Relaxed structures: K2BeO2

In K2BeO2, every K atom was replaced by Rb or Cs. Each began in the structure of K2BeO2, and the atoms and the lattice relaxed within its symmetry.

K2BeO2 (I4/mmm), relaxed in PBEsol (VASP):
{"group": "I4/mmm", "cell": {"a": 3.861, "c": 12.018}, "sites": [["Be", "2a", 0, 0, 0], ["K", "4e", 0, 0, 0.3416], ["O", "4e", 0, 0, 0.1195]]}

K2BeO2 (I4/mmm), relaxed in r2SCAN (VASP):
{"group": "I4/mmm", "cell": {"a": 3.878, "c": 12.044}, "sites": [["Be", "2a", 0, 0, 0], ["K", "4e", 0, 0, 0.341], ["O", "4e", 0, 0, 0.1184]]}

K2BeO2 (I4/mmm), relaxed in BEEF-vdW (VASP):
{"group": "I4/mmm", "cell": {"a": 3.997, "c": 12.18}, "sites": [["Be", "2a", 0, 0, 0], ["K", "4e", 0, 0, 0.3423], ["O", "4e", 0, 0, 0.1181]]}

K2BeO2 (I4/mmm), relaxed in PBEsol+D3(BJ) (GPAW):
{"group": "I4/mmm", "cell": {"a": 3.783, "c": 11.965}, "sites": [["Be", "2a", 0, 0, 0], ["K", "4e", 0, 0, 0.341], ["O", "4e", 0, 0, 0.1209]]}

Rb2BeO2 (I4/mmm), relaxed in PBEsol (VASP):
{"group": "I4/mmm", "cell": {"a": 4.076, "c": 12.319}, "sites": [["Be", "2a", 0, 0, 0], ["O", "4e", 0, 0, 0.1166], ["Rb", "4e", 0, 0, 0.3441]]}

Rb2BeO2 (I4/mmm), relaxed in r2SCAN (VASP):
{"group": "I4/mmm", "cell": {"a": 4.105, "c": 12.376}, "sites": [["Be", "2a", 0, 0, 0], ["O", "4e", 0, 0, 0.1152], ["Rb", "4e", 0, 0, 0.3436]]}

Rb2BeO2 (I4/mmm), relaxed in BEEF-vdW (VASP):
{"group": "I4/mmm", "cell": {"a": 4.231, "c": 12.504}, "sites": [["Be", "2a", 0, 0, 0], ["O", "4e", 0, 0, 0.1151], ["Rb", "4e", 0, 0, 0.345]]}

Rb2BeO2 (I4/mmm), relaxed in PBEsol+D3(BJ) (GPAW):
{"group": "I4/mmm", "cell": {"a": 4.001, "c": 12.279}, "sites": [["Be", "2a", 0, 0, 0], ["O", "4e", 0, 0, 0.1178], ["Rb", "4e", 0, 0, 0.3436]]}

Cs2BeO2 (I4/mmm), relaxed in HSE06 (VASP):
{"group": "I4/mmm", "cell": {"a": 4.395, "c": 12.805}, "sites": [["Be", "2a", 0, 0, 0], ["Cs", "4e", 0, 0, 0.3455], ["O", "4e", 0, 0, 0.1114]]}

Cs2BeO2 (I4/mmm), relaxed in PBEsol (VASP):
{"group": "I4/mmm", "cell": {"a": 4.306, "c": 12.735}, "sites": [["Be", "2a", 0, 0, 0], ["Cs", "4e", 0, 0, 0.3452], ["O", "4e", 0, 0, 0.1129]]}

Cs2BeO2 (I4/mmm), relaxed in r2SCAN (VASP):
{"group": "I4/mmm", "cell": {"a": 4.361, "c": 12.852}, "sites": [["Be", "2a", 0, 0, 0], ["Cs", "4e", 0, 0, 0.3452], ["O", "4e", 0, 0, 0.1111]]}

Cs2BeO2 (I4/mmm), relaxed in BEEF-vdW (VASP):
{"group": "I4/mmm", "cell": {"a": 4.483, "c": 13.017}, "sites": [["Be", "2a", 0, 0, 0], ["Cs", "4e", 0, 0, 0.3463], ["O", "4e", 0, 0, 0.1107]]}

Cs2BeO2 (I4/mmm), relaxed in PBEsol+D3(BJ) (GPAW):
{"group": "I4/mmm", "cell": {"a": 4.227, "c": 12.716}, "sites": [["Be", "2a", 0, 0, 0], ["Cs", "4e", 0, 0, 0.3448], ["O", "4e", 0, 0, 0.1139]]}

Rb2BeO2 (I4/mmm), held on the lattice of K2BeO2, relaxed in HSE06 (VASP):
{"group": "I4/mmm", "cell": {"a": 3.918, "c": 12.064}, "sites": [["Be", "2a", 0, 0, 0], ["O", "4e", 0, 0, 0.1169], ["Rb", "4e", 0, 0, 0.3439]]}

Rb2BeO2 (I4/mmm), held on the lattice of K2BeO2, relaxed in PBEsol (VASP):
{"group": "I4/mmm", "cell": {"a": 3.861, "c": 12.018}, "sites": [["Be", "2a", 0, 0, 0], ["O", "4e", 0, 0, 0.1182], ["Rb", "4e", 0, 0, 0.3436]]}

Rb2BeO2 (I4/mmm), held on the lattice of K2BeO2, relaxed in r2SCAN (VASP):
{"group": "I4/mmm", "cell": {"a": 3.878, "c": 12.044}, "sites": [["Be", "2a", 0, 0, 0], ["O", "4e", 0, 0, 0.1169], ["Rb", "4e", 0, 0, 0.3431]]}

Rb2BeO2 (I4/mmm), held on the lattice of K2BeO2, relaxed in BEEF-vdW (VASP):
{"group": "I4/mmm", "cell": {"a": 3.997, "c": 12.18}, "sites": [["Be", "2a", 0, 0, 0], ["O", "4e", 0, 0, 0.1169], ["Rb", "4e", 0, 0, 0.3452]]}

Rb2BeO2 (I4/mmm), held on the lattice of K2BeO2, relaxed in PBEsol+D3(BJ) (GPAW):
{"group": "I4/mmm", "cell": {"a": 3.783, "c": 11.965}, "sites": [["Be", "2a", 0, 0, 0], ["O", "4e", 0, 0, 0.1194], ["Rb", "4e", 0, 0, 0.3427]]}
